Relaxed structures: ZnSiO3

In ZnSiO3, every Zn atom was replaced by Cu or Cd. Each began in the structure of ZnSiO3, and the atoms and the lattice relaxed within its symmetry.

ZnSiO3 (R-3), relaxed in PBEsol (VASP):
{"group": "R-3", "cell": {"a": 4.765, "c": 13.779}, "sites": [["O", "18f", 0.0095, 0.3819, 0.9278], ["Si", "6c", 0, 0, 0.3397], ["Zn", "6c", 0, 0, 0.1318]]}

ZnSiO3 (R-3), relaxed in TPSSh (VASP):
{"group": "R-3", "cell": {"a": 4.759, "c": 13.805}, "sites": [["O", "18f", 0.0094, 0.6266, 0.9281], ["Si", "6c", 0, 0, 0.3398], ["Zn", "6c", 0, 0, 0.1328]]}

ZnSiO3 (R-3), relaxed in WC (SIESTA):
{"group": "R-3", "cell": {"a": 4.783, "c": 13.7}, "sites": [["O", "18f", 0.01, 0.6262, 0.9268], ["Si", "6c", 0, 0, 0.3399], ["Zn", "6c", 0, 0, 0.1297]]}

CuSiO3 (R-3), spin-polarized, unstable to distortion according to a learned potential, relaxed in PBEsol (VASP):
{"group": "R-3", "cell": {"a": 4.733, "c": 13.744}, "sites": [["Cu", "6c", 0, 0, 0.1401], ["O", "18f", 0.0104, 0.3779, 0.9283], ["Si", "6c", 0, 0, 0.3404]]}

CdSiO3 (R-3), relaxed in PBEsol (VASP):
{"group": "R-3", "cell": {"a": 4.893, "c": 15.074}, "sites": [["Cd", "6c", 0, 0, 0.134], ["O", "18f", 0.0065, 0.3971, 0.9334], ["Si", "6c", 0, 0, 0.3377]]}

CdSiO3 (R-3), relaxed in TPSSh (VASP):
{"group": "R-3", "cell": {"a": 4.889, "c": 15.123}, "sites": [["Cd", "6c", 0, 0, 0.1343], ["O", "18f", 0.0064, 0.6084, 0.9338], ["Si", "6c", 0, 0, 0.3376]]}

CdSiO3 (R-3), relaxed in WC (SIESTA):
{"group": "R-3", "cell": {"a": 4.918, "c": 15.008}, "sites": [["Cd", "6c", 0, 0, 0.132], ["O", "18f", 0.007, 0.6074, 0.9324], ["Si", "6c", 0, 0, 0.3377]]}

CdSiO3 (R-3), held on the lattice of ZnSiO3, relaxed in PBEsol (VASP):
{"group": "R-3", "cell": {"a": 4.765, "c": 13.779}, "sites": [["Cd", "6c", 0, 0, 0.1297], ["O", "18f", 0.0054, 0.4036, 0.9285], ["Si", "6c", 0, 0, 0.3387]]}

CdSiO3 (R-3), held on the lattice of ZnSiO3, relaxed in r2SCAN (VASP):
{"group": "R-3", "cell": {"a": 4.754, "c": 13.788}, "sites": [["Cd", "6c", 0, 0, 0.1304], ["O", "18f", 0.0051, 0.6014, 0.929], ["Si", "6c", 0, 0, 0.3389]]}
